Relaxed structures: TaNb2N3

In TaNb2N3, every Nb atom was replaced by V, Sb or W. Each began in the structure of TaNb2N3, and the atoms and the lattice relaxed within its symmetry.

TaNb2N3 (P4/mmm), relaxed in PBEsol (our DFT code):
{"group": "P4/mmm", "cell": {"a": 4.189, "c": 4.277}, "sites": [["N", "1b", 0, 0, 0.5], ["N", "2f", 0, 0.5, 0], ["Nb", "2e", 0, 0.5, 0.5], ["Ta", "1c", 0.5, 0.5, 0]]}

TaNb2N3 (P4/mmm), relaxed in optB86b-vdW (VASP):
{"group": "P4/mmm", "cell": {"a": 4.217, "c": 4.335}, "sites": [["N", "1b", 0, 0, 0.5], ["N", "2f", 0, 0.5, 0], ["Nb", "2e", 0, 0.5, 0.5], ["Ta", "1c", 0.5, 0.5, 0]]}

TaNb2N3 (P4/mmm), relaxed in MS1 (VASP):
{"group": "P4/mmm", "cell": {"a": 4.2, "c": 4.305}, "sites": [["N", "1b", 0, 0, 0.5], ["N", "2f", 0, 0.5, 0], ["Nb", "2e", 0, 0.5, 0.5], ["Ta", "1c", 0.5, 0.5, 0]]}

TaNb2N3 (P4/mmm), relaxed in WC (SIESTA):
{"group": "P4/mmm", "cell": {"a": 4.196, "c": 4.288}, "sites": [["N", "1b", 0, 0, 0.5], ["N", "2f", 0, 0.5, 0], ["Nb", "2e", 0, 0.5, 0.5], ["Ta", "1c", 0.5, 0.5, 0]]}

TaV2N3 (P4/mmm), unstable to distortion according to a learned potential, relaxed in r2SCAN (our DFT code):
{"group": "P4/mmm", "cell": {"a": 4.123, "c": 3.874}, "sites": [["N", "1b", 0, 0, 0.5], ["N", "2f", 0, 0.5, 0], ["Ta", "1c", 0.5, 0.5, 0], ["V", "2e", 0, 0.5, 0.5]]}

TaV2N3 (P4/mmm), unstable to distortion according to a learned potential, relaxed in MS1 (VASP):
{"group": "P4/mmm", "cell": {"a": 4.124, "c": 3.885}, "sites": [["N", "1b", 0, 0, 0.5], ["N", "2f", 0, 0.5, 0], ["Ta", "1c", 0.5, 0.5, 0], ["V", "2e", 0, 0.5, 0.5]]}

TaV2N3 (P4/mmm), unstable to distortion according to a learned potential, relaxed in HSE06 (our DFT code):
{"group": "P4/mmm", "cell": {"a": 4.119, "c": 3.822}, "sites": [["N", "1b", 0, 0, 0.5], ["N", "2f", 0, 0.5, 0], ["Ta", "1c", 0.5, 0.5, 0], ["V", "2e", 0, 0.5, 0.5]]}

TaSb2N3 (P4/mmm), unstable to distortion according to a learned potential, relaxed in r2SCAN (our DFT code):
{"group": "P4/mmm", "cell": {"a": 4.321, "c": 4.602}, "sites": [["N", "1b", 0, 0, 0.5], ["N", "2f", 0, 0.5, 0], ["Sb", "2e", 0, 0.5, 0.5], ["Ta", "1c", 0.5, 0.5, 0]]}

TaSb2N3 (P4/mmm), unstable to distortion according to a learned potential, relaxed in MS1 (VASP):
{"group": "P4/mmm", "cell": {"a": 4.325, "c": 4.602}, "sites": [["N", "1b", 0, 0, 0.5], ["N", "2f", 0, 0.5, 0], ["Sb", "2e", 0, 0.5, 0.5], ["Ta", "1c", 0.5, 0.5, 0]]}

TaSb2N3 (P4/mmm), unstable to distortion according to a learned potential, relaxed in HSE06 (our DFT code):
{"group": "P4/mmm", "cell": {"a": 4.309, "c": 4.543}, "sites": [["N", "1b", 0, 0, 0.5], ["N", "2f", 0, 0.5, 0], ["Sb", "2e", 0, 0.5, 0.5], ["Ta", "1c", 0.5, 0.5, 0]]}

TaW2N3 (P4/mmm), relaxed in optB86b-vdW (VASP):
{"group": "P4/mmm", "cell": {"a": 4.165, "c": 4.119}, "sites": [["N", "1b", 0, 0, 0.5], ["N", "2f", 0, 0.5, 0], ["Ta", "1c", 0.5, 0.5, 0], ["W", "2e", 0, 0.5, 0.5]]}

TaW2N3 (P4/mmm), relaxed in r2SCAN (our DFT code):
{"group": "P4/mmm", "cell": {"a": 4.159, "c": 4.105}, "sites": [["N", "1b", 0, 0, 0.5], ["N", "2f", 0, 0.5, 0], ["Ta", "1c", 0.5, 0.5, 0], ["W", "2e", 0, 0.5, 0.5]]}

TaW2N3 (P4/mmm), relaxed in MS1 (VASP):
{"group": "P4/mmm", "cell": {"a": 4.156, "c": 4.104}, "sites": [["N", "1b", 0, 0, 0.5], ["N", "2f", 0, 0.5, 0], ["Ta", "1c", 0.5, 0.5, 0], ["W", "2e", 0, 0.5, 0.5]]}

TaW2N3 (P4/mmm), relaxed in HSE06 (our DFT code):
{"group": "P4/mmm", "cell": {"a": 4.144, "c": 4.093}, "sites": [["N", "1b", 0, 0, 0.5], ["N", "2f", 0, 0.5, 0], ["Ta", "1c", 0.5, 0.5, 0], ["W", "2e", 0, 0.5, 0.5]]}

TaW2N3 (P4/mmm), relaxed in WC (SIESTA):
{"group": "P4/mmm", "cell": {"a": 4.152, "c": 4.103}, "sites": [["N", "1b", 0, 0, 0.5], ["N", "2f", 0, 0.5, 0], ["Ta", "1c", 0.5, 0.5, 0], ["W", "2e", 0, 0.5, 0.5]]}

TaV2N3 (P4/mmm), held on the lattice of TaNb2N3, spin-polarized, relaxed in PBEsol (our DFT code):
{"group": "P4/mmm", "cell": {"a": 4.189, "c": 4.277}, "sites": [["N", "1b", 0, 0, 0.5], ["N", "2f", 0, 0.5, 0], ["Ta", "1c", 0.5, 0.5, 0], ["V", "2e", 0, 0.5, 0.5]]}

TaV2N3 (P4/mmm), held on the lattice of TaNb2N3, spin-polarized, relaxed in r2SCAN (our DFT code) (doubtful):
{"group": "P4/mmm", "cell": {"a": 4.196, "c": 4.331}, "sites": [["N", "1b", 0, 0, 0.5], ["N", "2f", 0, 0.5, 0], ["Ta", "1c", 0.5, 0.5, 0], ["V", "2e", 0, 0.5, 0.5]]}

TaV2N3 (P4/mmm), held on the lattice of TaNb2N3, spin-polarized, relaxed in MS1 (VASP) (doubtful):
{"group": "P4/mmm", "cell": {"a": 4.2, "c": 4.305}, "sites": [["N", "1b", 0, 0, 0.5], ["N", "2f", 0, 0.5, 0], ["Ta", "1c", 0.5, 0.5, 0], ["V", "2e", 0, 0.5, 0.5]]}

TaV2N3 (P4/mmm), held on the lattice of TaNb2N3, spin-polarized, relaxed in HSE06 (our DFT code) (doubtful):
{"group": "P4/mmm", "cell": {"a": 4.167, "c": 4.333}, "sites": [["N", "1b", 0, 0, 0.5], ["N", "2f", 0, 0.5, 0], ["Ta", "1c", 0.5, 0.5, 0], ["V", "2e", 0, 0.5, 0.5]]}
